Relaxed structures: Zn2PCl

In Zn2PCl, every Zn atom was replaced by Cd or Hg. Each began in the structure of Zn2PCl, and the atoms and the lattice relaxed within its symmetry.

Zn2PCl (P3m1), unstable to distortion according to a learned potential, relaxed in PBE+D3(BJ) (Quantum ESPRESSO):
{"group": "P3m1", "cell": {"a": 3.95, "c": 6.513}, "sites": [["Cl", "1c", "2/3", "1/3", 0.8755], ["P", "1b", "1/3", "2/3", 0.3968], ["Zn", "1b", "1/3", "2/3", 0.0512], ["Zn", "1c", "2/3", "1/3", 0.4266]]}

Cd2PCl (P3m1), relaxed in PBE+D3(BJ) (Quantum ESPRESSO):
{"group": "P3m1", "cell": {"a": 4.318, "c": 6.875}, "sites": [["Cd", "1b", "1/3", "2/3", 0.044], ["Cd", "1c", "2/3", "1/3", 0.4342], ["Cl", "1c", "2/3", "1/3", 0.8705], ["P", "1b", "1/3", "2/3", 0.4013]]}
